Relaxed structures: LiBO2

Films of LiBO2 with (110) faces were cut to different thicknesses. Each has the bulk's composition, and bare surfaces. Indices refer to the conventional cell of the ordered crystal (I-42d). The in-plane lattice was held at the bulk's, and all atoms relaxed.

LiBO2 (I-42d), relaxed in PBE (VASP):
{"group": "I-42d", "cell": {"a": 4.213, "c": 6.611}, "sites": [["B", "4a", 0, 0, 0], ["Li", "4b", 0, 0, 0.5], ["O", "8d", 0.1579, 0.75, 0.125]]}

The (110) surface of LiBO2 (I-42d), 4.5 Å film, relaxed in PBE (VASP):
12
Lattice="4.4497 0.0017 0 -0.463 4.4255 0 0 0 16.5264" pbc="T T F"
O -0.01 3.659 6.536
Li 1.803 4.358 6.538
O 2.899 1.837 7.074
B 4.181 2.487 7.095
O 0.639 1.822 7.974
Li 4.293 0.143 8.263
B 2.046 2.166 8.263
O 2.241 3.602 8.553
B 1.95 0.009 9.431
O 2.463 1.353 9.452
Li -0.159 2.179 9.988
O 0.347 4.056 9.99

The (110) surface of LiBO2 (I-42d), 6.0 Å film, relaxed in PBE (VASP):
16
Lattice="4.4497 0.0017 0 -0.463 4.4255 0 0 0 18.0153" pbc="T T F"
O -0.04 3.611 6.495
Li 1.768 4.321 6.588
O 2.872 1.801 7.094
B 4.151 2.456 7.09
O 0.608 1.824 7.997
Li 4.342 0.119 8.11
B 2.023 2.169 8.28
O 2.216 3.622 8.52
O 2.447 1.409 9.495
B 1.792 4.381 9.736
Li 4.11 2.332 9.905
O 0.376 4.036 10.018
B 4.382 0.243 10.926
O 2.641 4.014 10.921
Li 2 2.109 11.427
O 0.192 1.398 11.52

The (110) surface of LiBO2 (I-42d), 7.4 Å film, relaxed in PBE (VASP):
20
Lattice="4.4497 0.0017 0 -0.463 4.4255 0 0 0 19.5041" pbc="T T F"
O -0.02 3.644 6.498
Li 1.799 4.356 6.603
O 2.878 1.847 7.094
B 4.161 2.486 7.077
O 0.619 1.843 7.982
Li 4.404 0.103 8.183
B 2.035 2.206 8.279
O 2.22 3.658 8.536
O 2.44 1.448 9.505
Li -0.226 2.208 9.752
B 1.778 4.412 9.752
O 0.345 4.062 9.999
O 2.574 4.051 10.968
B -0.451 4.385 11.225
Li 1.888 2.249 11.321
O 0.225 1.405 11.522
B 3.942 2.243 12.427
O -0.006 3.584 12.41
Li 1.836 4.397 12.901
O 2.817 1.855 13.006

The (110) surface of LiBO2 (I-42d), 8.9 Å film, relaxed in PBE (VASP):
24
Lattice="4.4497 0.0017 0 -0.463 4.4255 0 0 0 20.9929" pbc="T T F"
O -0.038 3.635 6.502
Li 1.781 4.343 6.6
O 2.858 1.837 7.083
B 4.143 2.473 7.076
O 0.6 1.827 7.979
Li 4.382 0.089 8.195
B 2.016 2.189 8.268
O 2.199 3.637 8.54
O 2.432 1.425 9.486
Li -0.228 2.197 9.781
B 1.757 4.393 9.752
O 0.325 4.05 10.013
O 2.55 4.051 10.98
Li 1.996 2.198 11.212
B 3.982 4.394 11.241
O 0.207 1.424 11.507
O -0.025 3.636 12.453
B -0.209 2.188 12.725
Li 2.158 0.088 12.798
O 2.825 1.828 13.014
O 0.633 1.836 13.91
B 1.918 2.473 13.917
Li -0.443 4.342 14.393
O 2.187 3.635 14.491
